Relaxed structures: Nb2CSn

In Nb2CSn, one C atom in 8 was replaced by B, P or Cl. All runs used one cell of 32 atoms, in which the atoms and the lattice relaxed.

B substituting for C in Nb2CSn (P63/mmc), 1 in 8, relaxed in r2SCAN (VASP):
{"group": "P-3m1", "cell": {"a": 6.545, "c": 13.781}, "sites": [["B", "1a", 0, 0, 0], ["C", "1b", 0, 0, 0.5], ["C", "3e", 0, 0.5, 0], ["C", "3f", 0, 0.5, 0.5], ["Nb", "2d", "1/3", "2/3", 0.5822], ["Nb", "2d", "1/3", "2/3", 0.9179], ["Nb", "6i", 0.1666, 0.3333, 0.4178], ["Nb", "6i", 0.169, 0.3381, 0.0842], ["Sn", "2d", "1/3", "2/3", 0.2517], ["Sn", "6i", 0.1669, 0.3338, 0.7497]]}

P substituting for C in Nb2CSn (P63/mmc), 1 in 8, relaxed in r2SCAN (VASP):
{"group": "P-3m1", "cell": {"a": 6.63, "c": 13.71}, "sites": [["C", "1b", 0, 0, 0.5], ["C", "3e", 0, 0.5, 0], ["C", "3f", 0, 0.5, 0.5], ["Nb", "2d", "1/3", "2/3", 0.581], ["Nb", "2d", "1/3", "2/3", 0.9178], ["Nb", "6i", 0.1662, 0.3324, 0.4189], ["Nb", "6i", 0.1786, 0.3572, 0.0872], ["P", "1a", 0, 0, 0], ["Sn", "2d", "1/3", "2/3", 0.2552], ["Sn", "6i", 0.168, 0.3359, 0.749]]}

Cl substituting for C in Nb2CSn (P63/mmc), 1 in 8, relaxed in r2SCAN (VASP):
{"group": "P-3m1", "cell": {"a": 6.617, "c": 13.733}, "sites": [["C", "1b", 0, 0, 0.5], ["C", "3e", 0, 0.5, 0], ["C", "3f", 0, 0.5, 0.5], ["Cl", "1a", 0, 0, 0], ["Nb", "2d", "1/3", "2/3", 0.5811], ["Nb", "2d", "1/3", "2/3", 0.916], ["Nb", "6i", 0.1663, 0.3325, 0.4183], ["Nb", "6i", 0.181, 0.3619, 0.0868], ["Sn", "2d", "1/3", "2/3", 0.2549], ["Sn", "6i", 0.1676, 0.3353, 0.749]]}

Cl substituting for C in Nb2CSn (P63/mmc), 1 in 8, relaxed in PBEsol (VASP):
{"group": "P-3m1", "cell": {"a": 6.539, "c": 13.713}, "sites": [["C", "1b", 0, 0, 0.5], ["C", "3e", 0, 0.5, 0], ["C", "3f", 0, 0.5, 0.5], ["Cl", "1a", 0, 0, 0], ["Nb", "2d", "1/3", "2/3", 0.5815], ["Nb", "2d", "1/3", "2/3", 0.9159], ["Nb", "6i", 0.1664, 0.3327, 0.418], ["Nb", "6i", 0.1792, 0.3584, 0.0867], ["Sn", "2d", "1/3", "2/3", 0.2545], ["Sn", "6i", 0.1676, 0.3353, 0.7489]]}
